Relaxed structures: WSSe

Biaxial strain was applied to a sheet of WSSe in its plane. Positive strain is tensile. Only the atoms relaxed in the strained cells.

A sheet of WSSe, relaxed in PBE (Quantum ESPRESSO):
3
Lattice="3.2509 0 0 -1.6255 2.8154 0 0 0 16.2615" pbc="T T F"
S 1.625 0.938 6.503
W 0 1.877 8.042
Se 1.625 0.938 9.757

A sheet of WSSe, relaxed in PBEsol+SOC (VASP):
3
Lattice="3.21 0 0 -1.605 2.78 0 0 0 16.2615" pbc="T T F"
S 1.605 0.927 6.508
W 0 1.853 8.042
Se 1.605 0.927 9.753

A sheet of WSSe, relaxed in LAK (VASP):
3
Lattice="3.2702 0 0 -1.6351 2.8321 0 0 0 16.2615" pbc="T T F"
S 1.635 0.944 6.518
W 0 1.888 8.044
Se 1.635 0.944 9.74

A sheet of WSSe, relaxed in PBEsol (SIESTA):
3
Lattice="3.2223 0 0 -1.6111 2.7906 0 0 0 16.2615" pbc="T T F"
S 1.611 0.93 6.496
W 0 1.86 8.035
Se 1.611 0.93 9.772

A sheet of WSSe, +0.8% biaxial strain in its plane, relaxed in PBE (Quantum ESPRESSO):
3
Lattice="3.2769 0 0 -1.6385 2.8379 0 0 0 16.2615" pbc="T T F"
S 1.638 0.946 6.513
W 0 1.892 8.042
Se 1.638 0.946 9.747

A sheet of WSSe, +0.8% biaxial strain in its plane, relaxed in PBEsol+SOC (VASP):
3
Lattice="3.2358 0 0 -1.6179 2.8023 0 0 0 16.2615" pbc="T T F"
S 1.618 0.934 6.517
W 0 1.868 8.042
Se 1.618 0.934 9.743

A sheet of WSSe, +0.8% biaxial strain in its plane, relaxed in LAK (VASP):
3
Lattice="3.2964 0 0 -1.6482 2.8548 0 0 0 16.2615" pbc="T T F"
S 1.648 0.952 6.527
W 0 1.903 8.044
Se 1.648 0.952 9.731

A sheet of WSSe, +0.8% biaxial strain in its plane, relaxed in PBEsol (SIESTA):
3
Lattice="3.248 0 0 -1.624 2.8129 0 0 0 16.2615" pbc="T T F"
S 1.624 0.938 6.505
W 0 1.875 8.035
Se 1.624 0.938 9.763

A sheet of WSSe, +1.6% biaxial strain in its plane, relaxed in PBE (Quantum ESPRESSO):
3
Lattice="3.3029 0 0 -1.6515 2.8604 0 0 0 16.2615" pbc="T T F"
S 1.651 0.953 6.522
W 0 1.907 8.042
Se 1.651 0.953 9.738

A sheet of WSSe, +1.6% biaxial strain in its plane, relaxed in PBEsol+SOC (VASP):
3
Lattice="3.2614 0 0 -1.6307 2.8245 0 0 0 16.2615" pbc="T T F"
S 1.631 0.941 6.527
W 0 1.883 8.042
Se 1.631 0.941 9.733

A sheet of WSSe, +1.6% biaxial strain in its plane, relaxed in LAK (VASP):
3
Lattice="3.3226 0 0 -1.6613 2.8774 0 0 0 16.2615" pbc="T T F"
S 1.661 0.959 6.536
W 0 1.918 8.044
Se 1.661 0.959 9.722

A sheet of WSSe, +1.6% biaxial strain in its plane, relaxed in PBEsol (SIESTA):
3
Lattice="3.2738 0 0 -1.6369 2.8352 0 0 0 16.2615" pbc="T T F"
S 1.637 0.945 6.515
W 0 1.89 8.035
Se 1.637 0.945 9.753

A sheet of WSSe, +3.2% biaxial strain in its plane, relaxed in PBE (Quantum ESPRESSO):
3
Lattice="3.355 0 0 -1.6775 2.9055 0 0 0 16.2615" pbc="T T F"
S 1.677 0.968 6.54
W 0 1.937 8.042
Se 1.677 0.968 9.72

A sheet of WSSe, +3.2% biaxial strain in its plane, relaxed in PBEsol+SOC (VASP):
3
Lattice="3.3128 0 0 -1.6564 2.869 0 0 0 16.2615" pbc="T T F"
S 1.656 0.956 6.545
W 0 1.913 8.042
Se 1.656 0.956 9.715

A sheet of WSSe, +3.2% biaxial strain in its plane, relaxed in LAK (VASP):
3
Lattice="3.3749 0 0 -1.6874 2.9227 0 0 0 16.2615" pbc="T T F"
S 1.687 0.974 6.554
W 0 1.948 8.044
Se 1.687 0.974 9.704

A sheet of WSSe, +3.2% biaxial strain in its plane, relaxed in PBEsol (SIESTA):
3
Lattice="3.3254 0 0 -1.6627 2.8798 0 0 0 16.2615" pbc="T T F"
S 1.663 0.96 6.532
W 0 1.92 8.034
Se 1.663 0.96 9.736
